Relaxed structures: MnCO3

Films of MnCO3 were cut with (001) or (010) faces. Each has the bulk's composition, and bare surfaces. The in-plane lattice was held at the bulk's, and all atoms relaxed.

MnCO3 (P2/c), spin-polarized, not the ground state, relaxed in HSE06:
{"group": "P2/c", "cell": {"a": 3.823, "b": 4.8, "c": 6.138, "beta": 106.71}, "sites": [["C", "2f", 0.5, 0.1854, 0.25], ["Mn", "2e", 0, 0.3157, 0.75], ["O", "2f", 0.5, 0.0814, 0.75], ["O", "4g", 0.2369, 0.3203, 0.1161]]}

MnCO3 (P2/c), spin-polarized, not the ground state, relaxed in PBEsol:
{"group": "P2/c", "cell": {"a": 3.791, "b": 4.766, "c": 6.035, "beta": 106.12}, "sites": [["C", "2f", 0.5, 0.1839, 0.25], ["Mn", "2e", 0, 0.3155, 0.75], ["O", "2f", 0.5, 0.0872, 0.75], ["O", "4g", 0.233, 0.3208, 0.1147]]}

MnCO3 (P2/c), spin-polarized, not the ground state, relaxed in r2SCAN+rVV10:
{"group": "P2/c", "cell": {"a": 3.79, "b": 4.765, "c": 6.045, "beta": 105.86}, "sites": [["C", "2f", 0.5, 0.185, 0.25], ["Mn", "2e", 0, 0.314, 0.75], ["O", "2f", 0.5, 0.0852, 0.75], ["O", "4g", 0.2353, 0.321, 0.1152]]}

The (001) surface of MnCO3 (P2/c), 11.6 Å film, spin-polarized, not the ground state, relaxed in HSE06:
20
Lattice="4.7992 0 0 0 3.8242 0 0 0 23.2641" pbc="T T F"
O 1.55 3.664 6.483
O 4.419 0.768 7.096
C 0.919 0.672 7.182
Mn 3.267 2.673 7.289
O 1.545 1.442 8.008
O 3.259 2.881 9.392
Mn 1.513 1.71 10.14
O 0.394 3.633 10.172
C 3.915 3.648 10.181
O 3.273 0.598 10.962
O 1.526 1.982 12.302
Mn 3.286 0.87 13.124
C 0.884 2.757 13.083
O 4.405 2.772 13.092
O 1.54 3.524 13.872
O 3.254 1.139 15.256
Mn 1.533 3.731 15.976
C 3.881 1.909 16.082
O 0.38 1.812 16.168
O 3.249 2.74 16.781

The (001) surface of MnCO3 (P2/c), 11.6 Å film, spin-polarized, not the ground state, relaxed in PBEsol:
20
Lattice="4.7658 0 0 0 3.7914 0 0 0 23.2641" pbc="T T F"
O 1.546 3.551 6.546
O 4.367 0.709 7.15
C 0.912 0.607 7.242
Mn 3.252 2.597 7.342
O 1.542 1.39 8.068
O 3.234 2.821 9.412
Mn 1.503 1.677 10.159
O 0.42 3.582 10.193
C 3.896 3.601 10.199
O 3.25 0.601 10.978
O 1.516 1.958 12.286
Mn 3.263 0.881 13.105
C 0.87 2.749 13.065
O 4.346 2.768 13.071
O 1.532 3.529 13.852
O 3.224 1.168 15.196
Mn 1.513 3.753 15.922
C 3.854 1.951 16.022
O 0.399 1.85 16.114
O 3.22 2.799 16.718

The (001) surface of MnCO3 (P2/c), 11.6 Å film, spin-polarized, not the ground state, relaxed in r2SCAN:
20
Lattice="4.7819 0 0 0 3.8076 0 0 0 23.2641" pbc="T T F"
O 1.544 3.593 6.507
O 4.39 0.722 7.13
C 0.915 0.623 7.211
Mn 3.262 2.617 7.309
O 1.547 1.398 8.037
O 3.245 2.845 9.4
Mn 1.505 1.69 10.15
O 0.407 3.602 10.181
C 3.904 3.618 10.189
O 3.261 0.594 10.97
O 1.521 1.976 12.294
Mn 3.277 0.88 13.114
C 0.878 2.758 13.075
O 4.375 2.775 13.083
O 1.537 3.532 13.864
O 3.235 1.172 15.227
Mn 1.52 3.76 15.955
O 0.392 1.847 16.134
C 3.867 1.946 16.053
O 3.238 2.784 16.757

The (001) surface of MnCO3 (P2/c), 11.6 Å film, spin-polarized, not the ground state, relaxed in r2SCAN+rVV10:
20
Lattice="4.7656 0 0 0 3.7897 0 0 0 23.2641" pbc="T T F"
O 1.534 3.549 6.518
O 4.369 0.699 7.149
C 0.911 0.597 7.226
Mn 3.254 2.583 7.321
O 1.546 1.37 8.051
O 3.233 2.819 9.407
Mn 1.497 1.674 10.156
O 0.41 3.577 10.188
C 3.89 3.593 10.194
O 3.248 0.588 10.974
O 1.518 1.969 12.29
Mn 3.269 0.883 13.108
C 0.876 2.753 13.07
O 4.356 2.77 13.076
O 1.533 3.528 13.857
O 3.22 1.188 15.213
Mn 1.511 3.764 15.943
C 3.855 1.96 16.038
O 0.397 1.858 16.115
O 3.231 2.797 16.747

The (010) surface of MnCO3 (P2/c), 14.3 Å film, spin-polarized, not the ground state, relaxed in HSE06:
30
Lattice="6.1358 -0.0238 0 -1.0845 3.6673 0 0 0 25.5899" pbc="T T F"
O 3.296 1.006 6.326
O 4.823 2.626 6.326
Mn 1.534 -0.006 6.737
C 4.06 1.816 6.943
O 0.992 1.828 7.664
O 4.06 1.816 8.264
C 0.992 1.828 8.95
Mn 4.602 -0.018 9.411
O 0.466 0.858 9.578
O 1.518 2.797 9.578
O 3.522 0.856 11.218
O 4.597 2.776 11.218
Mn 1.534 -0.006 11.342
C 4.06 1.816 11.862
O 0.992 1.828 12.443
O 4.06 1.816 13.147
C 0.992 1.828 13.728
Mn 4.602 -0.018 14.248
O 0.455 0.868 14.372
O 1.529 2.788 14.372
O 3.534 0.846 16.012
O 4.586 2.786 16.012
Mn 1.534 -0.006 16.178
C 4.06 1.816 16.64
O 0.992 1.828 17.326
O 4.06 1.816 17.926
C 0.992 1.828 18.647
Mn 4.602 -0.018 18.853
O 0.228 1.018 19.264
O 1.755 2.637 19.264

The (010) surface of MnCO3 (P2/c), 14.3 Å film, spin-polarized, not the ground state, relaxed in PBEsol:
30
Lattice="6.0343 -0.0002 0 -1.0526 3.6423 0 0 0 25.5899" pbc="T T F"
O 3.239 0.997 6.357
O 4.76 2.645 6.357
Mn 1.509 0 6.759
C 3.999 1.821 6.981
O 0.982 1.821 7.677
O 3.999 1.821 8.312
C 0.982 1.821 8.973
Mn 4.526 0 9.433
O 0.451 0.844 9.607
O 1.514 2.798 9.607
O 3.463 0.85 11.225
O 4.536 2.792 11.225
Mn 1.509 0 11.354
C 3.999 1.821 11.874
O 0.982 1.821 12.419
O 3.999 1.821 13.171
C 0.982 1.821 13.716
Mn 4.526 0 14.236
O 0.446 0.851 14.364
O 1.519 2.792 14.364
O 3.468 0.844 15.983
O 4.531 2.798 15.983
Mn 1.509 0 16.157
C 3.999 1.821 16.616
O 0.982 1.821 17.278
O 3.999 1.821 17.913
C 0.982 1.821 18.608
Mn 4.526 0 18.831
O 0.222 0.997 19.233
O 1.743 2.645 19.233

The (010) surface of MnCO3 (P2/c), 14.3 Å film, spin-polarized, not the ground state, relaxed in r2SCAN:
30
Lattice="6.0825 -0.0011 0 -1.0615 3.6566 0 0 0 25.5899" pbc="T T F"
O 3.277 1.001 6.346
O 4.785 2.654 6.346
Mn 1.521 0 6.747
C 4.031 1.828 6.966
O 0.99 1.828 7.671
O 4.031 1.828 8.293
C 0.99 1.828 8.964
Mn 4.562 -0.001 9.423
O 0.459 0.855 9.594
O 1.521 2.801 9.594
O 3.492 0.863 11.222
O 4.57 2.793 11.222
Mn 1.521 0 11.35
C 4.031 1.828 11.867
O 0.99 1.828 12.431
O 4.031 1.828 13.159
C 0.99 1.828 13.722
Mn 4.562 -0.001 14.24
O 0.451 0.863 14.368
O 1.529 2.793 14.368
O 3.5 0.855 15.996
O 4.562 2.8 15.996
Mn 1.521 0 16.167
C 4.031 1.828 16.626
O 0.99 1.828 17.297
O 4.031 1.828 17.919
C 0.99 1.828 18.624
Mn 4.562 -0.001 18.843
O 0.236 1.002 19.243
O 1.744 2.654 19.243

The (010) surface of MnCO3 (P2/c), 14.3 Å film, spin-polarized, not the ground state, relaxed in r2SCAN+rVV10:
30
Lattice="6.0453 0.0155 0 -1.0451 3.6425 0 0 0 25.5899" pbc="T T F"
O 3.265 1 6.359
O 4.758 2.666 6.359
Mn 1.511 0.004 6.759
C 4.011 1.833 6.978
O 0.989 1.825 7.685
O 4.011 1.833 8.305
C 0.989 1.825 8.978
Mn 4.534 0.012 9.427
O 0.456 0.854 9.608
O 1.522 2.797 9.608
O 3.472 0.868 11.223
O 4.55 2.798 11.223
Mn 1.511 0.004 11.36
C 4.011 1.833 11.868
O 0.989 1.825 12.43
O 4.011 1.833 13.16
C 0.989 1.825 13.722
Mn 4.534 0.012 14.23
O 0.45 0.861 14.367
O 1.528 2.79 14.367
O 3.478 0.862 15.982
O 4.544 2.804 15.982
Mn 1.511 0.004 16.163
C 4.011 1.833 16.612
O 0.989 1.825 17.285
O 4.011 1.833 17.904
C 0.989 1.825 18.612
Mn 4.534 0.012 18.831
O 0.242 0.992 19.231
O 1.735 2.658 19.231
